Magnetic moments of SmNdFe17 (R3m)

The starting structure is Materials Project mp-1220091.

VASP relaxed the atoms and the lattice in PBE, with PBE PAW potentials (Fe_pv, Nd_3, Sm_3), a 520 eV cutoff, Gaussian smearing of 0.1 eV and 4×4×4 k-points along the computed cell's own vectors. The spins are collinear and spin–orbit coupling is left out, so no moment has an orbital part. An atom's moment is the part within a sphere round it, so the atoms' moments needn't add up to the cell's. In a test, such moments on V to Ni lay typically 0.2 to 0.4 μB from measured ordered moments.

Computing times, on virtual CPUs of a shared Intel Xeon server
Method | k-points | Work | Runs | Total CPU time
PBE (VASP) | 4×4×4 | 1 cell of 19 atoms, relaxed | 3 | 95 min
A total includes any relaxation, mostly from another method's geometry, and further runs for band edges, spin states, other properties or references, whose cells and meshes can differ.

The 4f electrons of Nd are frozen in the core, as in Nd³⁺, so no computed moment includes theirs. By Hund's rules the free ion has 3.27 μB, from spin and orbit together, and a crystal's field can lower that. The 4f electrons of Sm are frozen in the core, as in Sm³⁺, so no computed moment includes theirs. By Hund's rules the free ion has 0.71 μB, from spin and orbit together, and a crystal's field can lower that. The PBE formation energy is against the pure elements, each relaxed by the same method, and has no fitted corrections. In a test on known compounds, such values lay typically 0.05 eV per atom from measured enthalpies, and over 0.18 in one case of ten.

The crystal is trigonal (R3m). Its 19-atom cell in JSON:
{"lattice_angstrom": [[4.2697, 2.4651, 4.1576], [-4.2697, 2.4651, 4.1576], [0.0, -4.9302, 4.1576]], "species": ["Fe", "Fe", "Fe", "Fe", "Fe", "Fe", "Fe", "Fe", "Fe", "Fe", "Fe", "Fe", "Fe", "Fe", "Fe", "Fe", "Fe", "Nd", "Sm"], "fractional": [[0.9996, 0.7096, 0.2907], [0.7096, 0.2907, 0.9996], [0.2907, 0.9996, 0.7096], [0.2907, 0.7096, 0.9996], [0.7096, 0.9996, 0.2907], [0.9996, 0.2907, 0.7096], [0.5002, 0.9997, 0.9997], [0.9997, 0.9997, 0.5002], [0.9997, 0.5002, 0.9997], [0.096, 0.096, 0.096], [0.9035, 0.9035, 0.9035], [0.1553, 0.6584, 0.6584], [0.6584, 0.6584, 0.1553], [0.6584, 0.1553, 0.6584], [0.8443, 0.342, 0.342], [0.342, 0.342, 0.8443], [0.342, 0.8443, 0.342], [0.341, 0.341, 0.341], [0.6597, 0.6597, 0.6597]]}

Spin moments in μB, without the 4f electrons of Nd and Sm, in the same order of atoms:
PBE: 2.50 2.50 2.50 2.50 2.50 2.50 2.19 2.19 2.19 2.68 2.67 2.39 2.39 2.39 2.40 2.40 2.40 −0.27 −0.29

Property | Method and value
Net spin moment of the 19-atom cell, without the 4f electrons of Nd and Sm | PBE gives 39.78 μB
Formation energy | PBE gives 0.034 eV/atom
Volume | PBE gives 13.82 Å³ per atom

In PBE the state given has parallel spins, and no gap or one of under 0.1 eV. Its spins started with sizes of 3 μB on Fe. The crystal was relaxed from a start with parallel spins. No other order was tried, so the true one is left open. The relaxation kept the symmetry of the atoms and their starting spins. Any distortions of under 0.02 Å were then averaged out.

As the formation energy is positive, the crystal is unstable against its elements in this method.